Relaxed structures from a DFT study of H on O's site in In2O3 (Ia-3)

They can include metastable forms, forms that only their symmetry keeps from distorting, and reference structures, such as a clean host or a free molecule. Many lattices were held, and may come from another functional.

A supercell with the defect (1 H, 32 In and 47 O atoms, charge +1), relaxed in r2SCAN:
80
Lattice="0 0 -10.1756 0 10.1756 0 10.1756 0 0" pbc="T T T"
In -0.001 5.084 -10.172
In 7.633 7.283 -10.171
In 5.102 10.168 -10.164
In 2.558 7.96 -10.15
O 3.642 1.338 -9.22
O 6.521 3.746 -9.214
O 1.424 6.431 -9.198
O 8.753 8.83 -9.206
O 6.438 0.976 -8.757
O 9.218 1.421 -8.833
O 0.979 3.648 -8.836
O 3.742 4.113 -8.756
O 6.059 6.514 -8.831
O 4.115 8.753 -8.822
O 8.835 6.053 -8.748
O 1.338 9.225 -8.742
In 5.099 2.554 -8.005
In 10.171 7.628 -7.979
In 2.209 5.099 -7.639
In 7.288 5.089 -7.634
In 2.883 10.174 -7.633
In 7.969 10.169 -7.641
In 10.165 2.554 -7.287
In 5.089 7.63 -7.289
O 4.148 1.417 -6.467
O 8.829 4.116 -6.508
O 3.743 6.067 -6.512
O 6.428 9.206 -6.514
O 1.362 0.993 -6.424
O 6.05 3.665 -6.437
O 0.974 6.526 -6.427
O 9.199 8.743 -6.434
O 1.423 3.753 -6.055
O 6.519 6.435 -6.06
O 3.648 8.842 -6.052
O 8.753 1.341 -6.049
In 2.645 2.265 -5.193
In 7.612 2.886 -5.096
In 5.101 5.11 -5.087
In 10.167 5.11 -5.093
In 2.542 7.301 -5.085
In 7.62 7.975 -5.086
In 10.147 10.148 -5.111
In 5.076 10.166 -5.09
O 6.462 1.349 -4.119
O 3.673 3.765 -4.121
O 8.744 6.435 -4.109
O 1.419 8.903 -4.094
O 9.23 3.639 -3.759
O 3.612 1.016 -3.698
H 0.759 1.442 -3.736
O 6.444 4.116 -3.665
O 1.341 6.096 -3.662
O 4.113 6.526 -3.742
O 6.047 8.759 -3.742
O 8.829 9.216 -3.66
In 5.08 2.56 -2.881
In 10.161 7.636 -2.871
In 7.272 0.003 -2.542
In 2.88 5.108 -2.541
In 7.978 5.087 -2.542
In 2.253 10.103 -2.501
In 10.152 2.552 -2.199
In 5.108 7.614 -2.195
O 8.834 0.97 -1.435
O 4.107 3.669 -1.352
O 1.336 4.109 -1.439
O 6.436 6.051 -1.425
O 3.779 9.186 -1.413
O 6.049 1.425 -1.35
O 9.206 6.509 -1.339
O 0.986 8.732 -1.326
O 1.431 1.338 -1.086
O 8.752 3.739 -0.978
O 3.662 6.43 -0.967
O 6.526 8.829 -0.97
In 7.632 2.201 -0.003
In 2.544 2.885 -0.019
In 5.088 5.089 0.001
In 10.172 10.17 -0.009

A supercell with the defect (1 H, 64 In and 95 O atoms, charge +1), relaxed in r2SCAN:
160
Lattice="-10.1756 -10.1756 0 -10.1756 0 -10.1756 0 -10.1756 -10.1756" pbc="T T T"
O -11.601 -11.52 -19.377
O -14.292 -13.838 -19.008
O -16.605 -16.237 -18.924
In -13.061 -15.263 -17.809
In -12.384 -10.178 -17.815
In -15.263 -12.719 -17.463
In -10.184 -7.623 -17.461
O -16.608 -14.29 -16.687
O -13.919 -11.142 -16.689
O -16.199 -18.938 -16.633
O -14.3 -16.685 -16.61
O -11.152 -11.61 -16.61
O -8.808 -9.189 -16.6
O -18.927 -16.608 -16.227
O -13.833 -13.915 -16.239
O -11.585 -8.836 -16.223
In -7.531 -7.918 -15.365
In -12.73 -17.464 -15.265
In -10.181 -15.258 -15.265
In -15.25 -15.244 -15.262
In -17.809 -13.056 -15.262
In -12.73 -12.377 -15.26
In -10.2 -10.209 -15.289
O -13.889 -19.003 -14.29
O -16.679 -16.594 -14.297
O -11.605 -13.912 -14.288
O -8.751 -11.452 -14.275
O -13.838 -8.832 -14.297
O -11.152 -16.685 -13.922
O -16.236 -13.832 -13.918
O -14.291 -11.6 -13.92
O -6.561 -9.165 -13.87
H -9.404 -8.734 -13.913
O -11.118 -6.542 -13.932
O -13.92 -16.233 -13.837
O -19.011 -14.29 -13.838
O -8.832 -14.259 -13.837
O -11.511 -11.135 -13.835
In -15.271 -17.794 -13.056
In -10.189 -12.722 -13.051
In -12.38 -15.263 -12.716
In -17.469 -15.247 -12.717
In -7.923 -10.253 -12.678
In -13.074 -10.175 -12.721
In -2.894 -10.174 -12.717
In -12.373 -5.089 -12.722
In -10.179 -17.803 -12.378
In -15.266 -12.716 -12.374
In -5.067 -12.741 -12.373
In -10.198 -7.626 -12.372
O -11.531 -19.374 -11.599
O -8.835 -16.227 -11.602
O -13.925 -14.291 -11.603
O -6.396 -11.169 -11.591
O -16.61 -11.142 -11.6
O -11.508 -9.211 -11.614
O -8.838 -6.073 -11.615
O -11.152 -13.837 -11.513
O -19.384 -11.598 -11.511
O -9.188 -11.623 -11.511
O -4.134 -8.752 -11.523
O -14.288 -8.747 -11.522
O -6.069 -6.505 -11.527
O -11.143 -3.668 -11.521
O -8.74 -8.841 -11.264
O -11.6 -6.438 -11.155
O -11.603 -16.607 -11.145
O -16.696 -13.915 -11.145
O -6.509 -13.926 -11.144
O -13.838 -11.517 -11.147
O -3.651 -11.524 -11.145
In -7.632 -17.463 -10.178
In -10.18 -15.266 -10.171
In -12.726 -13.065 -10.173
In -17.811 -12.37 -10.174
In -7.616 -12.397 -10.152
In -15.265 -10.176 -10.177
In -10.175 -10.187 -10.184
In -5.073 -10.183 -10.162
In -0.006 -10.17 -10.177
In -12.716 -7.981 -10.178
In -2.549 -7.97 -10.177
In -7.632 -7.292 -10.192
In -15.26 -5.092 -10.176
In -10.174 -5.088 -10.176
In -5.092 -5.082 -10.175
In -12.714 -2.891 -10.173
O -8.754 -13.922 -9.2
O -11.6 -11.522 -9.209
O -16.692 -8.832 -9.2
O -6.533 -8.838 -9.225
O -13.825 -6.431 -9.211
O -3.668 -6.431 -9.208
O -8.75 -3.742 -9.203
O -9.2 -16.691 -8.821
O -14.295 -13.837 -8.831
O -16.239 -11.603 -8.828
O -6.057 -11.6 -8.826
O -8.83 -11.142 -8.76
O -13.912 -9.208 -8.757
O -11.134 -8.755 -8.844
O -0.973 -8.749 -8.82
O -9.202 -6.525 -8.846
O -6.437 -6.06 -8.757
O -11.517 -4.12 -8.751
O -11.522 -14.295 -8.745
O -3.747 -9.197 -8.749
O -8.84 -0.955 -8.73
In -10.181 -12.719 -7.975
In -15.243 -7.627 -7.998
In -5.099 -7.626 -7.98
In -10.177 -2.549 -7.98
In -7.97 -15.253 -7.638
In -17.462 -10.182 -7.635
In -12.376 -10.18 -7.634
In -7.295 -10.171 -7.63
In -7.974 -5.088 -7.633
In -2.892 -5.088 -7.632
In -10.18 -7.63 -7.29
In -5.089 -2.548 -7.289
O -13.925 -11.149 -6.515
O -8.84 -9.201 -6.514
O -11.522 -6.059 -6.515
O -1.346 -6.06 -6.507
O -6.435 -4.112 -6.514
O -9.204 -13.838 -6.434
O -11.148 -11.602 -6.432
O -6.067 -8.746 -6.44
O -4.12 -6.514 -6.435
O -9.205 -3.649 -6.425
O -6.516 -11.517 -6.06
O -11.617 -8.832 -6.059
O -8.753 -6.424 -6.063
O -3.663 -3.745 -6.056
O -6.526 -1.338 -6.05
In -10.181 -15.247 -5.091
In -12.722 -12.376 -5.089
In -10.181 -10.172 -5.086
In -5.094 -10.172 -5.091
In -7.637 -7.97 -5.089
In -2.554 -7.289 -5.093
In -5.09 -5.087 -5.089
In -7.634 -2.882 -5.086
In -5.094 -0.013 -5.087
O -8.756 -11.517 -4.113
O -6.516 -6.426 -4.117
O -1.43 -3.748 -4.113
O -11.531 -11.146 -3.663
O -6.434 -9.2 -3.664
O -9.209 -8.746 -3.744
O -3.733 -6.061 -3.665
O -6.062 -3.657 -3.743
O -4.13 -1.419 -3.741
In -10.178 -12.714 -2.883
In -5.09 -7.63 -2.888
In -7.978 -10.17 -2.543
In -7.292 -5.084 -2.543
O -3.737 -4.126 -1.424
O -6.059 -6.515 -1.344
O -8.756 -8.827 -0.97

A supercell with the defect (1 H, 32 In and 47 O atoms, charge +1), relaxed in HSE06:
80
Lattice="0 0 -10.1514 0 10.1514 0 10.1514 0 0" pbc="T T T"
In 10.149 5.073 -10.146
In 7.612 7.265 -10.147
In 2.549 7.942 -10.127
In 5.087 10.144 -10.141
O 3.633 1.336 -9.197
O 6.501 3.736 -9.191
O 1.418 6.416 -9.174
O 8.731 8.808 -9.183
O 9.192 1.416 -8.81
O 0.976 3.641 -8.813
O 6.045 6.497 -8.81
O 4.101 8.732 -8.801
O 6.42 0.974 -8.738
O 3.731 4.102 -8.736
O 8.811 6.04 -8.728
O 1.334 9.201 -8.721
In 5.085 2.549 -7.987
In 10.145 7.608 -7.962
In 2.2 5.086 -7.621
In 7.268 5.076 -7.616
In 2.876 10.149 -7.616
In 7.948 10.144 -7.624
In 10.139 2.548 -7.267
In 5.075 7.611 -7.272
O 4.135 1.413 -6.454
O 8.807 4.104 -6.49
O 3.732 6.054 -6.496
O 6.411 9.181 -6.498
O 1.357 0.991 -6.405
O 6.037 3.657 -6.423
O 0.972 6.508 -6.412
O 9.171 8.72 -6.421
O 8.732 1.336 -6.036
O 1.42 3.741 -6.042
O 6.5 6.42 -6.048
O 3.639 8.82 -6.039
In 2.64 2.258 -5.183
In 7.595 2.879 -5.083
In 5.088 5.097 -5.075
In 10.143 5.096 -5.079
In 2.534 7.283 -5.073
In 7.599 7.955 -5.073
In 5.064 10.142 -5.08
In 10.12 10.116 -5.104
O 6.444 1.346 -4.108
O 3.665 3.755 -4.111
O 8.724 6.42 -4.098
O 1.413 8.883 -4.082
O 3.602 1.015 -3.691
H 0.772 1.439 -3.718
O 9.207 3.63 -3.747
O 6.429 4.105 -3.658
O 1.338 6.083 -3.654
O 4.101 6.508 -3.733
O 6.033 8.74 -3.733
O 8.806 9.191 -3.654
In 5.067 2.554 -2.876
In 10.136 7.617 -2.865
In 7.252 0.002 -2.537
In 2.873 5.095 -2.535
In 7.957 5.075 -2.536
In 2.244 10.082 -2.494
In 10.123 2.55 -2.185
In 5.092 7.597 -2.189
O 8.809 0.97 -1.429
O 4.094 3.662 -1.35
O 1.332 4.1 -1.432
O 6.418 6.039 -1.421
O 3.765 9.163 -1.41
O 6.034 1.42 -1.348
O 9.18 6.492 -1.337
O 0.982 8.713 -1.324
O 1.423 1.336 -1.083
O 8.727 3.731 -0.975
O 3.652 6.416 -0.966
O 6.506 8.808 -0.97
In 7.611 2.194 -0.003
In 2.537 2.88 -0.018
In 5.074 5.078 0
In 10.145 10.144 -0.008

A supercell with the defect (1 H, 32 In and 47 O atoms, charge +1), relaxed in PBEsol:
80
Lattice="0 0 -10.1698 0 10.1698 0 10.1698 0 0" pbc="T T T"
In 10.168 5.081 -10.165
In 7.627 7.276 -10.165
In 5.098 10.162 -10.157
In 2.555 7.956 -10.143
O 3.64 1.338 -9.213
O 6.514 3.744 -9.208
O 1.42 6.426 -9.191
O 8.748 8.825 -9.2
O 6.433 0.976 -8.753
O 9.209 1.419 -8.828
O 0.978 3.647 -8.83
O 3.738 4.11 -8.753
O 6.056 6.508 -8.826
O 4.111 8.75 -8.816
O 8.828 6.051 -8.744
O 1.336 9.217 -8.74
In 5.093 2.553 -8.001
In 10.164 7.623 -7.977
In 2.204 5.094 -7.634
In 7.28 5.085 -7.63
In 2.881 10.168 -7.629
In 7.965 10.164 -7.637
In 10.157 2.552 -7.28
In 5.085 7.625 -7.283
O 4.141 1.416 -6.462
O 8.822 4.112 -6.502
O 3.739 6.065 -6.506
O 6.423 9.2 -6.508
O 1.358 0.993 -6.421
O 6.046 3.664 -6.434
O 0.973 6.52 -6.424
O 9.191 8.74 -6.429
O 1.418 3.749 -6.052
O 6.512 6.432 -6.058
O 3.646 8.836 -6.05
O 8.748 1.341 -6.047
In 2.639 2.261 -5.188
In 7.606 2.886 -5.093
In 5.097 5.106 -5.084
In 10.16 5.108 -5.09
In 2.539 7.295 -5.082
In 7.613 7.972 -5.082
In 10.139 10.141 -5.107
In 5.071 10.16 -5.087
O 6.456 1.347 -4.115
O 3.671 3.762 -4.117
O 8.739 6.432 -4.106
O 1.416 8.897 -4.09
O 9.222 3.639 -3.758
O 3.61 1.015 -3.696
H 0.761 1.444 -3.738
O 6.439 4.112 -3.664
O 1.339 6.093 -3.662
O 4.108 6.519 -3.74
O 6.043 8.755 -3.739
O 8.822 9.209 -3.658
In 5.075 2.558 -2.881
In 10.154 7.631 -2.872
In 7.264 0.003 -2.541
In 2.878 5.104 -2.539
In 7.973 5.083 -2.541
In 2.249 10.097 -2.498
In 10.144 2.552 -2.198
In 5.103 7.609 -2.191
O 8.827 0.971 -1.434
O 4.102 3.669 -1.351
O 1.334 4.106 -1.435
O 6.431 6.048 -1.422
O 3.774 9.178 -1.409
O 6.045 1.422 -1.349
O 9.198 6.503 -1.338
O 0.984 8.728 -1.326
O 1.426 1.337 -1.087
O 8.748 3.736 -0.979
O 3.661 6.426 -0.967
O 6.519 8.824 -0.97
In 7.626 2.198 -0.004
In 2.541 2.884 -0.019
In 5.084 5.086 0
In 10.164 10.164 -0.01
